Relaxed structures: CoNi3GeSi3

Biaxial strain was applied to CoNi3GeSi3 in the (0001) plane. Positive strain is tensile. Indices refer to the conventional cell of the ordered crystal (R3). The atoms and the rest of the lattice relaxed, so that the only stress is the imposed one.

CoNi3GeSi3 (R3), relaxed in r2SCAN+rVV10:
{"group": "R3", "cell": {"a": 6.324, "c": 7.764}, "sites": [["Co", "3a", 0, 0, 0.8483], ["Ge", "3a", 0, 0, 0.1508], ["Ni", "9b", 0.0994, 0.6935, 0.0512], ["Si", "9b", 0.0413, 0.2673, 0.6158]]}

CoNi3GeSi3 (R3), relaxed in HSE06:
{"group": "R3", "cell": {"a": 6.335, "c": 7.739}, "sites": [["Co", "3a", 0, 0, 0.1517], ["Ge", "3a", 0, 0, 0.8496], ["Ni", "9b", 0.0239, 0.7644, 0.6159], ["Si", "9b", 0.1068, 0.3981, 0.0504]]}

CoNi3GeSi3 (R3), -3% biaxial strain in the (0001) plane, relaxed in r2SCAN:
{"group": "R3", "cell": {"a": 6.148, "c": 8.026}, "sites": [["Co", "3a", 0, 0, 0.8492], ["Ge", "3a", 0, 0, 0.1495], ["Ni", "9b", 0.1025, 0.6936, 0.0522], ["Si", "9b", 0.0424, 0.2662, 0.6149]]}

CoNi3GeSi3 (R3), -3% biaxial strain in the (0001) plane, relaxed in PBEsol:
{"group": "R3", "cell": {"a": 6.148, "c": 8.034}, "sites": [["Co", "3a", 0, 0, 0.8486], ["Ge", "3a", 0, 0, 0.1497], ["Ni", "9b", 0.1027, 0.6935, 0.0524], ["Si", "9b", 0.043, 0.2673, 0.6148]]}

CoNi3GeSi3 (R3), -3% biaxial strain in the (0001) plane, relaxed in r2SCAN+rVV10:
{"group": "R3", "cell": {"a": 6.135, "c": 8.005}, "sites": [["Co", "3a", 0, 0, 0.8492], ["Ge", "3a", 0, 0, 0.1495], ["Ni", "9b", 0.1027, 0.694, 0.0522], ["Si", "9b", 0.0423, 0.2663, 0.6149]]}

CoNi3GeSi3 (R3), -3% biaxial strain in the (0001) plane, relaxed in HSE06:
{"group": "R3", "cell": {"a": 6.144, "c": 7.983}, "sites": [["Co", "3a", 0, 0, 0.8496], ["Ge", "3a", 0, 0, 0.1493], ["Ni", "9b", 0.1003, 0.6911, 0.0521], ["Si", "9b", 0.0428, 0.2678, 0.6149]]}

CoNi3GeSi3 (R3), -1.5% biaxial strain in the (0001) plane, relaxed in r2SCAN:
{"group": "R3", "cell": {"a": 6.243, "c": 7.899}, "sites": [["Co", "3a", 0, 0, 0.8488], ["Ge", "3a", 0, 0, 0.1498], ["Ni", "9b", 0.1011, 0.6934, 0.0517], ["Si", "9b", 0.0419, 0.2666, 0.6154]]}

CoNi3GeSi3 (R3), -1.5% biaxial strain in the (0001) plane, relaxed in PBEsol:
{"group": "R3", "cell": {"a": 6.243, "c": 7.903}, "sites": [["Co", "3a", 0, 0, 0.8484], ["Ge", "3a", 0, 0, 0.1501], ["Ni", "9b", 0.1013, 0.6934, 0.0518], ["Si", "9b", 0.0424, 0.2676, 0.6153]]}

CoNi3GeSi3 (R3), -1.5% biaxial strain in the (0001) plane, relaxed in r2SCAN+rVV10:
{"group": "R3", "cell": {"a": 6.229, "c": 7.879}, "sites": [["Co", "3a", 0, 0, 0.8488], ["Ge", "3a", 0, 0, 0.1499], ["Ni", "9b", 0.1013, 0.6938, 0.0517], ["Si", "9b", 0.0418, 0.2667, 0.6154]]}

CoNi3GeSi3 (R3), -1.5% biaxial strain in the (0001) plane, relaxed in HSE06:
{"group": "R3", "cell": {"a": 6.239, "c": 7.859}, "sites": [["Co", "3a", 0, 0, 0.8491], ["Ge", "3a", 0, 0, 0.1496], ["Ni", "9b", 0.0991, 0.6908, 0.0514], ["Si", "9b", 0.0425, 0.2681, 0.6157]]}

CoNi3GeSi3 (R3), +1.5% biaxial strain in the (0001) plane, relaxed in r2SCAN:
{"group": "R3", "cell": {"a": 6.433, "c": 7.671}, "sites": [["Co", "3a", 0, 0, 0.1524], ["Ge", "3a", 0, 0, 0.8478], ["Ni", "9b", 0.0261, 0.7635, 0.6159], ["Si", "9b", 0.1062, 0.3987, 0.0507]]}

CoNi3GeSi3 (R3), +1.5% biaxial strain in the (0001) plane, relaxed in PBEsol:
{"group": "R3", "cell": {"a": 6.433, "c": 7.67}, "sites": [["Co", "3a", 0, 0, 0.1527], ["Ge", "3a", 0, 0, 0.8474], ["Ni", "9b", 0.0265, 0.7634, 0.6157], ["Si", "9b", 0.1059, 0.398, 0.0509]]}

CoNi3GeSi3 (R3), +1.5% biaxial strain in the (0001) plane, relaxed in r2SCAN+rVV10:
{"group": "R3", "cell": {"a": 6.419, "c": 7.652}, "sites": [["Co", "3a", 0, 0, 0.1525], ["Ge", "3a", 0, 0, 0.8478], ["Ni", "9b", 0.0267, 0.7636, 0.6159], ["Si", "9b", 0.1059, 0.3985, 0.0507]]}

CoNi3GeSi3 (R3), +1.5% biaxial strain in the (0001) plane, relaxed in HSE06:
{"group": "R3", "cell": {"a": 6.429, "c": 7.64}, "sites": [["Co", "3a", 0, 0, 0.1522], ["Ge", "3a", 0, 0, 0.8485], ["Ni", "9b", 0.0235, 0.7628, 0.6164], ["Si", "9b", 0.1063, 0.3979, 0.05]]}

CoNi3GeSi3 (R3), +3% biaxial strain in the (0001) plane, relaxed in r2SCAN:
{"group": "R3", "cell": {"a": 6.528, "c": 7.56}, "sites": [["Co", "3a", 0, 0, 0.1533], ["Ge", "3a", 0, 0, 0.8456], ["Ni", "9b", 0.026, 0.7602, 0.6162], ["Si", "9b", 0.1045, 0.3975, 0.0508]]}

CoNi3GeSi3 (R3), +3% biaxial strain in the (0001) plane, relaxed in PBEsol:
{"group": "R3", "cell": {"a": 6.528, "c": 7.553}, "sites": [["Co", "3a", 0, 0, 0.1535], ["Ge", "3a", 0, 0, 0.8449], ["Ni", "9b", 0.0267, 0.7597, 0.6161], ["Si", "9b", 0.1044, 0.3972, 0.0511]]}

CoNi3GeSi3 (R3), +3% biaxial strain in the (0001) plane, relaxed in r2SCAN+rVV10:
{"group": "R3", "cell": {"a": 6.514, "c": 7.54}, "sites": [["Co", "3a", 0, 0, 0.1534], ["Ge", "3a", 0, 0, 0.8455], ["Ni", "9b", 0.0267, 0.7603, 0.6162], ["Si", "9b", 0.1042, 0.3974, 0.0508]]}

CoNi3GeSi3 (R3), +3% biaxial strain in the (0001) plane, relaxed in HSE06:
{"group": "R3", "cell": {"a": 6.524, "c": 7.536}, "sites": [["Co", "3a", 0, 0, 0.1531], ["Ge", "3a", 0, 0, 0.847], ["Ni", "9b", 0.0234, 0.761, 0.6169], ["Si", "9b", 0.1057, 0.3977, 0.0497]]}

CoNi3GeSi3 (R3), +3% biaxial strain in the (0001) plane, other dimensions held, relaxed in r2SCAN:
{"group": "R3", "cell": {"a": 6.528, "c": 7.783}, "sites": [["Co", "3a", 0, 0, 0.1509], ["Ge", "3a", 0, 0, 0.8476], ["Ni", "9b", 0.0223, 0.7617, 0.6163], ["Si", "9b", 0.1076, 0.399, 0.0508]]}

CoNi3GeSi3 (R3), +3% biaxial strain in the (0001) plane, other dimensions held, relaxed in PBEsol:
{"group": "R3", "cell": {"a": 6.528, "c": 7.784}, "sites": [["Co", "3a", 0, 0, 0.1515], ["Ge", "3a", 0, 0, 0.8471], ["Ni", "9b", 0.0231, 0.7618, 0.6161], ["Si", "9b", 0.1071, 0.3981, 0.051]]}

CoNi3GeSi3 (R3), +3% biaxial strain in the (0001) plane, other dimensions held, relaxed in r2SCAN+rVV10:
{"group": "R3", "cell": {"a": 6.514, "c": 7.763}, "sites": [["Co", "3a", 0, 0, 0.1512], ["Ge", "3a", 0, 0, 0.8475], ["Ni", "9b", 0.0233, 0.7621, 0.6163], ["Si", "9b", 0.1072, 0.3988, 0.0508]]}

CoNi3GeSi3 (R3), +3% biaxial strain in the (0001) plane, other dimensions held, relaxed in HSE06:
{"group": "R3", "cell": {"a": 6.524, "c": 7.741}, "sites": [["Co", "3a", 0, 0, 0.1498], ["Ge", "3a", 0, 0, 0.8482], ["Ni", "9b", 0.0174, 0.76, 0.6174], ["Si", "9b", 0.1079, 0.398, 0.0499]]}
